Relaxed structures: Hf2ZrTiS8

One point defect at a time was put into Hf2ZrTiS8: S vacancy (site 1 of 8); Zr-on-Hf antisite (site 1 of 2). The perfect cell has 36 atoms. Its lattice was held, and the atoms relaxed.

Hf2ZrTiS8 (P3m1), relaxed in r2SCAN+D3(BJ):
{"group": "P3m1", "cell": {"a": 3.592, "c": 23.26}, "sites": [["Hf", "1a", 0, 0, 0.0001], ["Hf", "1a", 0, 0, 0.7463], ["S", "1b", "1/3", "2/3", 0.1902], ["S", "1b", "1/3", "2/3", 0.4428], ["S", "1b", "1/3", "2/3", 0.6838], ["S", "1b", "1/3", "2/3", 0.9376], ["S", "1c", "2/3", "1/3", 0.0626], ["S", "1c", "2/3", "1/3", 0.3173], ["S", "1c", "2/3", "1/3", 0.5569], ["S", "1c", "2/3", "1/3", 0.8088], ["Ti", "1a", 0, 0, 0.4999], ["Zr", "1a", 0, 0, 0.2537]]}

Hf2ZrTiS8 (P3m1), relaxed in rVV10:
{"group": "P3m1", "cell": {"a": 3.629, "c": 23.215}, "sites": [["Hf", "1a", 0, 0, 0.0001], ["Hf", "1a", 0, 0, 0.2534], ["S", "1b", "1/3", "2/3", 0.0635], ["S", "1b", "1/3", "2/3", 0.3168], ["S", "1b", "1/3", "2/3", 0.5579], ["S", "1b", "1/3", "2/3", 0.8109], ["S", "1c", "2/3", "1/3", 0.19], ["S", "1c", "2/3", "1/3", 0.4421], ["S", "1c", "2/3", "1/3", 0.6822], ["S", "1c", "2/3", "1/3", 0.9366], ["Ti", "1a", 0, 0, 0.5], ["Zr", "1a", 0, 0, 0.7466]]}

Hf2ZrTiS8 (P3m1), relaxed in r2SCAN+rVV10:
{"group": "P3m1", "cell": {"a": 3.595, "c": 23.322}, "sites": [["Hf", "1a", 0, 0, 0.7467], ["Hf", "1a", 0, 0, 0.9999], ["S", "1b", "1/3", "2/3", 0.1899], ["S", "1b", "1/3", "2/3", 0.4431], ["S", "1b", "1/3", "2/3", 0.6844], ["S", "1b", "1/3", "2/3", 0.9375], ["S", "1c", "2/3", "1/3", 0.0622], ["S", "1c", "2/3", "1/3", 0.3168], ["S", "1c", "2/3", "1/3", 0.5571], ["S", "1c", "2/3", "1/3", 0.8091], ["Ti", "1a", 0, 0, 0.5001], ["Zr", "1a", 0, 0, 0.2533]]}

A neutral S vacancy (site 1 of 8) in Hf2ZrTiS8 (P3m1), 36-atom cell, spin-polarized, relaxed in r2SCAN+D3(BJ):
{"group": "P31m", "cell": {"a": 6.221, "c": 23.26}, "sites": [["Hf", "3c", 0, 0.3333, 0.254], ["Hf", "3c", 0, 0.3334, 0.0005], ["S", "1a", 0, 0, 0.0627], ["S", "1a", 0, 0, 0.3162], ["S", "1a", 0, 0, 0.5573], ["S", "2b", "1/3", "2/3", 0.0627], ["S", "2b", "1/3", "2/3", 0.3162], ["S", "2b", "1/3", "2/3", 0.5577], ["S", "2b", "1/3", "2/3", 0.8118], ["S", "3c", 0, "2/3", 0.1913], ["S", "3c", 0, 0.6667, 0.4432], ["S", "3c", 0, 0.6671, 0.9377], ["S", "3c", 0, 0.6976, 0.6834], ["Ti", "3c", 0, 0.3339, 0.5001], ["Zr", "3c", 0, 0.3826, 0.7418]]}

A neutral S vacancy (site 1 of 8) in Hf2ZrTiS8 (P3m1), 36-atom cell, spin-polarized, relaxed in r2SCAN+rVV10:
{"group": "P31m", "cell": {"a": 6.226, "c": 23.322}, "sites": [["Hf", "3c", 0, 0.3333, 0.2536], ["Hf", "3c", 0, 0.3334, 0.0008], ["S", "1a", 0, 0, 0.0629], ["S", "1a", 0, 0, 0.3158], ["S", "1a", 0, 0, 0.5571], ["S", "2b", "1/3", "2/3", 0.0628], ["S", "2b", "1/3", "2/3", 0.3158], ["S", "2b", "1/3", "2/3", 0.5575], ["S", "2b", "1/3", "2/3", 0.8121], ["S", "3c", 0, "2/3", 0.1911], ["S", "3c", 0, 0.6667, 0.443], ["S", "3c", 0, 0.6671, 0.9381], ["S", "3c", 0, 0.6976, 0.6837], ["Ti", "3c", 0, 0.3339, 0.4999], ["Zr", "3c", 0, 0.3826, 0.7421]]}

A neutral Zr-on-Hf antisite (site 1 of 2) in Hf2ZrTiS8 (P3m1), 36-atom cell, relaxed in r2SCAN+D3(BJ):
{"group": "P31m", "cell": {"a": 6.221, "c": 23.26}, "sites": [["Hf", "1a", 0, 0, 0.2537], ["Hf", "2b", "1/3", "2/3", 0.2537], ["Hf", "2b", "1/3", "2/3", 0.9999], ["S", "3c", 0, 0.3333, 0.1912], ["S", "3c", 0, 0.3333, 0.4431], ["S", "3c", 0, 0.3333, 0.6828], ["S", "3c", 0, 0.3361, 0.9371], ["S", "3c", 0, 0.6639, 0.0627], ["S", "3c", 0, 0.6667, 0.5572], ["S", "3c", 0, 0.6667, 0.3161], ["S", "3c", 0, 0.6667, 0.8098], ["Ti", "1a", 0, 0, 0.5002], ["Ti", "2b", "1/3", "2/3", 0.5001], ["Zr", "1a", 0, 0, 0.7463], ["Zr", "1a", 0, 0, 0.9999], ["Zr", "2b", "1/3", "2/3", 0.7463]]}

A neutral Zr-on-Hf antisite (site 1 of 2) in Hf2ZrTiS8 (P3m1), 36-atom cell, relaxed in rVV10:
{"group": "P31m", "cell": {"a": 6.285, "c": 23.215}, "sites": [["Hf", "1a", 0, 0, 0.7466], ["Hf", "2b", "1/3", "2/3", 0.7466], ["Hf", "2b", "1/3", "2/3", 0.9999], ["S", "3c", 0, 0.3333, 0.1891], ["S", "3c", 0, 0.3333, 0.4421], ["S", "3c", 0, 0.3333, 0.6832], ["S", "3c", 0, 0.3357, 0.9362], ["S", "3c", 0, 0.6643, 0.0636], ["S", "3c", 0, 0.6667, 0.3178], ["S", "3c", 0, 0.6667, 0.5579], ["S", "3c", 0, 0.6667, 0.81], ["Ti", "1a", 0, 0, 0.5], ["Ti", "2b", "1/3", "2/3", 0.5001], ["Zr", "1a", 0, 0, 0.2534], ["Zr", "1a", 0, 0, 0.9999], ["Zr", "2b", "1/3", "2/3", 0.2535]]}

A neutral Zr-on-Hf antisite (site 1 of 2) in Hf2ZrTiS8 (P3m1), 36-atom cell, relaxed in r2SCAN+rVV10:
{"group": "P31m", "cell": {"a": 6.226, "c": 23.322}, "sites": [["Hf", "1a", 0, 0, 0.2533], ["Hf", "2b", "1/3", "2/3", 0.0001], ["Hf", "2b", "1/3", "2/3", 0.2533], ["S", "3c", 0, 0.3333, 0.191], ["S", "3c", 0, 0.3333, 0.4429], ["S", "3c", 0, 0.3333, 0.6832], ["S", "3c", 0, 0.3361, 0.9374], ["S", "3c", 0, 0.6639, 0.0628], ["S", "3c", 0, 0.6667, 0.3157], ["S", "3c", 0, 0.6667, 0.5569], ["S", "3c", 0, 0.6667, 0.8101], ["Ti", "1a", 0, 0, 0.5], ["Ti", "2b", "1/3", "2/3", 0.4999], ["Zr", "1a", 0, 0, 0.0001], ["Zr", "1a", 0, 0, 0.7466], ["Zr", "2b", "1/3", "2/3", 0.7466]]}
